Relaxed structures: Nb2AlC

The amount of Ca in Nb2AlC was varied, by putting it in place of one Nb atom in cells of 32 and 8 atoms. In each cell the atoms and the lattice relaxed.

Ca substituting for Nb in Nb2AlC (P63/mmc), 6.25% Ca, relaxed in r2SCAN:
{"group": "P3m1", "cell": {"a": 6.25, "c": 14.054}, "sites": [["Al", "1a", 0, 0, 0.2489], ["Al", "1c", "2/3", "1/3", 0.7475], ["Al", "3d", 0.0058, 0.5029, 0.2488], ["Al", "3d", 0.1776, 0.3551, 0.7561], ["C", "1b", "1/3", "2/3", 0.0015], ["C", "1b", "1/3", "2/3", 0.4977], ["C", "3d", 0.3326, 0.1663, 0.0016], ["C", "3d", 0.3427, 0.1713, 0.4954], ["Ca", "1a", 0, 0, 0.6026], ["Nb", "1a", 0, 0, 0.9108], ["Nb", "1c", "2/3", "1/3", 0.0917], ["Nb", "1c", "2/3", "1/3", 0.4031], ["Nb", "3d", 0.166, 0.332, 0.4095], ["Nb", "3d", 0.1664, 0.3328, 0.0898], ["Nb", "3d", 0.501, 0.002, 0.9146], ["Nb", "3d", 0.5026, 0.0053, 0.5828]]}

Ca substituting for Nb in Nb2AlC (P63/mmc), 6.25% Ca, relaxed in PBEsol:
{"group": "P3m1", "cell": {"a": 6.218, "c": 13.961}, "sites": [["Al", "1a", 0, 0, 0.2488], ["Al", "1c", "2/3", "1/3", 0.7477], ["Al", "3d", 0.0045, 0.5023, 0.2487], ["Al", "3d", 0.1767, 0.3534, 0.756], ["C", "1b", "1/3", "2/3", 0.0016], ["C", "1b", "1/3", "2/3", 0.4976], ["C", "3d", 0.3325, 0.1663, 0.0016], ["C", "3d", 0.3415, 0.1708, 0.4957], ["Ca", "1a", 0, 0, 0.6021], ["Nb", "1a", 0, 0, 0.9117], ["Nb", "1c", "2/3", "1/3", 0.0908], ["Nb", "1c", "2/3", "1/3", 0.4041], ["Nb", "3d", 0.1661, 0.3322, 0.4097], ["Nb", "3d", 0.1664, 0.3328, 0.0894], ["Nb", "3d", 0.5009, 0.0017, 0.9149], ["Nb", "3d", 0.5023, 0.0046, 0.5827]]}

Ca substituting for Nb in Nb2AlC (P63/mmc), 6.25% Ca, relaxed in r2SCAN+SOC:
{"group": "P3m1", "cell": {"a": 6.251, "c": 14.053}, "sites": [["Al", "1a", 0, 0, 0.249], ["Al", "1c", "2/3", "1/3", 0.7475], ["Al", "3d", 0.0056, 0.5028, 0.2488], ["Al", "3d", 0.1776, 0.3552, 0.7561], ["C", "1b", "1/3", "2/3", 0.0016], ["C", "1b", "1/3", "2/3", 0.4977], ["C", "3d", 0.3326, 0.1663, 0.0016], ["C", "3d", 0.3426, 0.1713, 0.4955], ["Ca", "1a", 0, 0, 0.6026], ["Nb", "1a", 0, 0, 0.9109], ["Nb", "1c", "2/3", "1/3", 0.0916], ["Nb", "1c", "2/3", "1/3", 0.4032], ["Nb", "3d", 0.166, 0.332, 0.4095], ["Nb", "3d", 0.1664, 0.3327, 0.0897], ["Nb", "3d", 0.501, 0.0019, 0.9147], ["Nb", "3d", 0.5026, 0.0053, 0.5829]]}

Ca substituting for Nb in Nb2AlC (P63/mmc), 6.25% Ca, relaxed in HSE06:
{"group": "P3m1", "cell": {"a": 6.223, "c": 13.996}, "sites": [["Al", "1a", 0, 0, 0.2487], ["Al", "1c", "2/3", "1/3", 0.7475], ["Al", "3d", 0.0047, 0.5024, 0.2486], ["Al", "3d", 0.1764, 0.3529, 0.7564], ["C", "1b", "1/3", "2/3", 0.0015], ["C", "1b", "1/3", "2/3", 0.4977], ["C", "3d", 0.3327, 0.1663, 0.0017], ["C", "3d", 0.3425, 0.1713, 0.4955], ["Ca", "1a", 0, 0, 0.6025], ["Nb", "1a", 0, 0, 0.9116], ["Nb", "1c", "2/3", "1/3", 0.091], ["Nb", "1c", "2/3", "1/3", 0.4035], ["Nb", "3d", 0.1661, 0.3321, 0.4098], ["Nb", "3d", 0.1664, 0.3327, 0.0893], ["Nb", "3d", 0.501, 0.002, 0.9151], ["Nb", "3d", 0.5028, 0.0055, 0.5822]]}

Ca substituting for Nb in Nb2AlC (P63/mmc), 25% Ca, relaxed in r2SCAN:
8
Lattice="3.175 0 0 -1.5875 2.7496 0 0 0 14.6382" pbc="T T T"
C 0 0 0.122
Nb 1.587 0.917 1.346
Al 0 1.833 3.585
Nb 1.587 0.917 5.83
C 0 0 6.905
Ca 0 1.833 8.596
Al 1.587 0.917 11.291
Nb 0 1.833 13.559

Ca substituting for Nb in Nb2AlC (P63/mmc), 25% Ca, relaxed in PBEsol:
8
Lattice="3.1535 0 0 -1.5767 2.731 0 0 0 14.5559" pbc="T T T"
C 0 0 0.126
Nb 1.577 0.91 1.333
Al 0 1.821 3.563
Nb 1.577 0.91 5.793
C 0 0 6.872
Ca 0 1.821 8.529
Al 1.577 0.91 11.238
Nb 0 1.821 13.491

Ca substituting for Nb in Nb2AlC (P63/mmc), 25% Ca, relaxed in r2SCAN+SOC:
8
Lattice="3.1752 0 0 -1.5876 2.7498 0 0 0 14.6367" pbc="T T T"
C 0 0 0.122
Nb 1.588 0.917 1.345
Al 0 1.833 3.584
Nb 1.588 0.917 5.83
C 0 0 6.905
Ca 0 1.833 8.595
Al 1.588 0.917 11.29
Nb 0 1.833 13.557

Ca substituting for Nb in Nb2AlC (P63/mmc), 25% Ca, relaxed in HSE06:
8
Lattice="3.1663 0 0 -1.5831 2.7421 0 0 0 14.5857" pbc="T T T"
C 0 0 0.123
Nb 1.583 0.914 1.332
Al 0 1.828 3.57
Nb 1.583 0.914 5.807
C 0 0 6.868
Ca 0 1.828 8.57
Al 1.583 0.914 11.256
Nb 0 1.828 13.524
